Relaxed structures: LiRhPtBi

Hydrostatic pressure was applied to LiRhPtBi. The atoms and the lattice relaxed at each pressure.

LiRhPtBi (F-43m), at 3 GPa, relaxed in PBEsol (Quantum ESPRESSO):
{"group": "F-43m", "cell": {"a": 6.344}, "sites": [["Bi", "4a", 0, 0, 0], ["Li", "4b", 0, 0, 0.5], ["Pt", "4c", 0.25, 0.25, 0.25], ["Rh", "4d", 0.25, 0.25, 0.75]]}

LiRhPtBi (F-43m), at 6 GPa, relaxed in PBEsol (Quantum ESPRESSO):
{"group": "F-43m", "cell": {"a": 6.302}, "sites": [["Bi", "4a", 0, 0, 0], ["Li", "4b", 0, 0, 0.5], ["Pt", "4c", 0.25, 0.25, 0.25], ["Rh", "4d", 0.25, 0.25, 0.75]]}

LiRhPtBi (F-43m), at 9 GPa, relaxed in PBEsol (Quantum ESPRESSO):
{"group": "F-43m", "cell": {"a": 6.262}, "sites": [["Bi", "4a", 0, 0, 0], ["Li", "4b", 0, 0, 0.5], ["Pt", "4c", 0.25, 0.25, 0.25], ["Rh", "4d", 0.25, 0.25, 0.75]]}
